Li4Cr3CoO8 (P2)

The starting structure is Materials Project mp-754195.

VASP relaxed the atoms and the lattice in PBE+U, with PBE PAW potentials (Li_sv, O, Cr_pv, Co), a 520 eV cutoff, Gaussian smearing of 0.05 eV, U = 3.7 eV on Cr d, U = 3.32 eV on Co d and 5×4×5 k-points along the computed cell's own vectors. r2SCAN was run once at that geometry, with no U, from the same starting spins. Its potential for Cr has the 3p shell in the core. The spins are collinear and spin–orbit coupling is left out, so no moment has an orbital part. An atom's moment is the part within a sphere round it, so the atoms' moments needn't add up to the cell's. In a test, such moments on V to Ni lay typically 0.2 to 0.4 μB from measured ordered moments. In a test, a search of spin orders like the one below ended with antiparallel spins for three in four known antiferromagnets, and with parallel ones for seven in eight ferromagnets.

Computing times, on virtual CPUs of a shared server
Method | k-points | Work | Runs | Total CPU time
PBE+U (VASP) | 5×4×5 | 1 cell of 16 atoms, relaxed | 15 | 2.3 h
r2SCAN (VASP) | 5×4×5 | 1 cell of 16 atoms, fixed geometry | 1 | 25 min
A total includes any relaxation, mostly from another method's geometry, and further runs for band edges, spin states, other properties or references, whose cells and meshes can differ.

The relaxed crystal lies within 0.1 Å of the higher symmetry P2/m. In a test of crystals so near a higher symmetry, about one in twenty had stopped over 1 meV per atom short of its minimum. The PBE+U formation energy is against the pure elements, each relaxed by the same method but with no U on Cr or Co. It includes the fitted corrections of Wang et al. (2021) that the Materials Project uses: −0.687 eV for each O, −1.999 eV for each Cr and −1.638 eV for each Co. In a test on known compounds, such values lay typically 0.05 eV per atom from measured enthalpies, and over 0.18 in one case of ten. It doesn't show whether the crystal is stable against other compounds.

The crystal is monoclinic, P2 (No. 3), with a = 5.062 Å, b = 5.831 Å, c = 5.117 Å, β = 109.2°. These and the sites are of the conventional cell, and the computed one has 16 atoms.

Element | Site | Position | Spin moment in PBE+U (μB) | Spin moment in r2SCAN (μB)
Li | 1a | 0, 0.2440, 0 | 0.00 | 0.00
Li | 1a | 0, 0.7578, 0 | 0.00 | 0.00
Li | 1c | 1/2, 0.9991, 0 | 0.00 | 0.00
Li | 1c | 1/2, 0.4984, 0 | 0.00 | 0.00
O | 2e | 0.2376, 0.2440, 0.7234 | −0.02 | 0.00
O | 2e | 0.2379, 0.7584, 0.7249 | 0.00 | 0.00
O | 2e | 0.2481, 0.9991, 0.2758 | 0.00 | 0.00
O | 2e | 0.2586, 0.4988, 0.2698 | −0.01 | 0.00
Cr | 1b | 0, 0.5019, 1/2 | 2.92 | 2.84
Cr | 1d | 1/2, 0.2459, 1/2 | 2.91 | 2.83
Cr | 1d | 1/2, 0.7514, 1/2 | −2.89 | −2.80
Co | 1b | 0, 0.0008, 1/2 | 0.03 | 0.04

Net spin moment of the 16-atom cell: PBE+U gives 3.00 μB, r2SCAN gives 3.00 μB
Formation energy: PBE+U gives −2.245 eV/atom
Volume: PBE+U gives 8.91 Å³ per atom

In PBE+U the state given has antiparallel spins that don't cancel, and a gap at the computed k-points. Its spins started with sizes of 4 μB on Cr. The crystal was first relaxed from a start with parallel spins, and two other patterns of signs were then tried at that geometry. The lower lay 22 meV per atom of Cr below the first state, so it was relaxed in its turn and is the one given. The first had parallel spins, with a net moment of 9.00 μB for this cell. An order that wasn't tried may lie lower. The same was done from high starting moments on Co, which ended 25 meV per atom higher, with up to 3.1 μB on Co. The relaxation kept the symmetry of the atoms and their starting spins. Any distortions of under 0.02 Å were then averaged out. The crystal started in the space group P2/m and ended in P2. That change may belong to this one state at 0 K, and need not be seen in a sample.